Relaxed structures: HfW2CN2

In HfW2CN2 at 2 GPa, every W atom was replaced by Cr or Mo. Each began in the structure of HfW2CN2, and the atoms and the lattice relaxed at 2 GPa within its symmetry.

HfW2CN2 (P3m1), at 2 GPa, relaxed in PBEsol (VASP):
{"group": "P3m1", "cell": {"a": 3.134, "c": 17.911}, "sites": [["C", "1b", "1/3", "2/3", 0.672], ["C", "1c", "2/3", "1/3", 0.8364], ["Hf", "1b", "1/3", "2/3", 0.1187], ["Hf", "1c", "2/3", "1/3", 0.2892], ["N", "1b", "1/3", "2/3", 0.0039], ["N", "1b", "1/3", "2/3", 0.3441], ["N", "1c", "2/3", "1/3", 0.1742], ["N", "1c", "2/3", "1/3", 0.5119], ["W", "1b", "1/3", "2/3", 0.4522], ["W", "1b", "1/3", "2/3", 0.7826], ["W", "1c", "2/3", "1/3", 0.6194], ["W", "1c", "2/3", "1/3", 0.9453]]}

HfW2CN2 (P3m1), at 2 GPa, relaxed in r2SCAN (GPAW):
{"group": "P3m1", "cell": {"a": 3.161, "c": 17.875}, "sites": [["C", "1b", "1/3", "2/3", 0.6714], ["C", "1c", "2/3", "1/3", 0.8349], ["Hf", "1b", "1/3", "2/3", 0.1184], ["Hf", "1c", "2/3", "1/3", 0.2905], ["N", "1b", "1/3", "2/3", 0.0027], ["N", "1b", "1/3", "2/3", 0.3442], ["N", "1c", "2/3", "1/3", 0.1744], ["N", "1c", "2/3", "1/3", 0.5137], ["W", "1b", "1/3", "2/3", 0.4526], ["W", "1b", "1/3", "2/3", 0.7824], ["W", "1c", "2/3", "1/3", 0.6209], ["W", "1c", "2/3", "1/3", 0.9439]]}

HfCr2CN2 (P-3m1), at 2 GPa, relaxed in PBEsol (VASP) (doubtful):
{"group": "P-3m1", "cell": {"a": 3.381, "c": 13.234}, "sites": [["C", "2d", "1/3", "2/3", 0.4284], ["Cr", "2d", "1/3", "2/3", 0.29], ["Cr", "2d", "1/3", "2/3", 0.5749], ["Hf", "2d", "1/3", "2/3", 0.8892], ["N", "2d", "1/3", "2/3", 0.0727], ["N", "2d", "1/3", "2/3", 0.7287]]}

HfMo2CN2 (P3m1), at 2 GPa, relaxed in PBEsol (VASP):
{"group": "P3m1", "cell": {"a": 3.587, "c": 13.104}, "sites": [["C", "1b", "1/3", "2/3", 0.6496], ["C", "1c", "2/3", "1/3", 0.8087], ["Hf", "1b", "1/3", "2/3", 0.1365], ["Hf", "1c", "2/3", "1/3", 0.3218], ["Mo", "1b", "1/3", "2/3", 0.4941], ["Mo", "1b", "1/3", "2/3", 0.809], ["Mo", "1c", "2/3", "1/3", 0.6492], ["Mo", "1c", "2/3", "1/3", 0.9643], ["N", "1b", "1/3", "2/3", 0.3113], ["N", "1b", "1/3", "2/3", 0.9748], ["N", "1c", "2/3", "1/3", 0.1471], ["N", "1c", "2/3", "1/3", 0.4836]]}

HfMo2CN2 (P3m1), at 2 GPa, relaxed in r2SCAN (GPAW):
{"group": "P3m1", "cell": {"a": 3.574, "c": 13.545}, "sites": [["C", "1b", "1/3", "2/3", 0.6531], ["C", "1c", "2/3", "1/3", 0.8053], ["Hf", "1b", "1/3", "2/3", 0.1317], ["Hf", "1c", "2/3", "1/3", 0.3266], ["Mo", "1b", "1/3", "2/3", 0.5039], ["Mo", "1b", "1/3", "2/3", 0.8087], ["Mo", "1c", "2/3", "1/3", 0.6497], ["Mo", "1c", "2/3", "1/3", 0.9544], ["N", "1b", "1/3", "2/3", 0.3041], ["N", "1b", "1/3", "2/3", 0.9747], ["N", "1c", "2/3", "1/3", 0.1541], ["N", "1c", "2/3", "1/3", 0.4836]]}
